Crystal record: Nb4Si3GeS4 (I-42m)

Nb4Si3GeS4 was modelled from NbSiSe (P4/nmm) by replacing 25% of the Si by Ge in an ordered pattern, then replacing Se by S.

Method
We optimised the atoms and lattice with plane-wave r2SCAN+D3(BJ) in our DFT code, keeping the symmetry. We then ran the hybrid HSE06+D3(BJ) (VASP) on the result. For comparison we relaxed it with rVV10 (our DFT code).

Computing times, on virtual CPUs of a shared AMD EPYC server
Method | k-points | One run
r2SCAN+D3(BJ) (our DFT code) | 6×6×6 | 69 s on 1 CPU
rVV10 (our DFT code) | 6×6×6 | 47 s on 1 CPU
MVS (VASP) | 6×6×6 | not given
r2SCAN+rVV10 (VASP) | 6×6×6 | not given
HSE06+D3(BJ) (VASP) | 6×6×6 | not given
One run is the wall time to compute the 12-atom cell from scratch, at fixed geometry with those k-points, plus any analysis of its bands, orbitals and charges, which differs between methods. HSE06+D3(BJ) (VASP) takes its exact exchange from every second k-point along each axis.

The formation energy's elemental references include the S8 molecule. HSE06+D3(BJ) tends to make a metal's bands too wide and its moments too large, so a GGA is often nearer to measurement. The density of states is a broadened average over interpolated bands, and can be 20% or more from the value at the Fermi level itself.

Structure
The crystal is tetragonal (I-42m). Its primitive cell in POSCAR format:
Nb4Si3GeS4
1.0
-3.4613 3.4613 0
-3.4613 -3.4613 0
3.4613 0 7.7638
Ge Si S Nb
1 3 4 4
Direct
0 0 0
0.5 0.5 0
0 0.5 0
0.5 0 0
0.054 0.054 0.6214
0.5674 0.5674 0.6214
0.4326 0.946 0.3786
0.946 0.4326 0.3786
0.8687 0.8687 0.2589
0.3901 0.3901 0.2589
0.6099 0.1313 0.7411
0.1313 0.6099 0.7411

Stability
At 0 K, r2SCAN+D3(BJ) finds no imaginary vibration at the zone centre.

Properties
Property | Method and value
Formation energy (eV/atom) | r2SCAN+D3(BJ) gives −0.843, rVV10 gives −0.674
Volume per atom (Å³) | r2SCAN+D3(BJ) gives 15.50, rVV10 gives 16.31
Bulk modulus (GPa) | rVV10 gives 127
Density of states within 0.4 eV of E_F (states/eV per atom) | r2SCAN+D3(BJ) gives 0.43, HSE06+D3(BJ) gives 0.33, rVV10 gives 0.48

It has no band gap in r2SCAN+D3(BJ), and the states at the Fermi level are mainly Nb d. It has none in HSE06+D3(BJ) either. The hybrid HSE06+D3(BJ) in our DFT code has no result, as it relaxes the parent to another structure.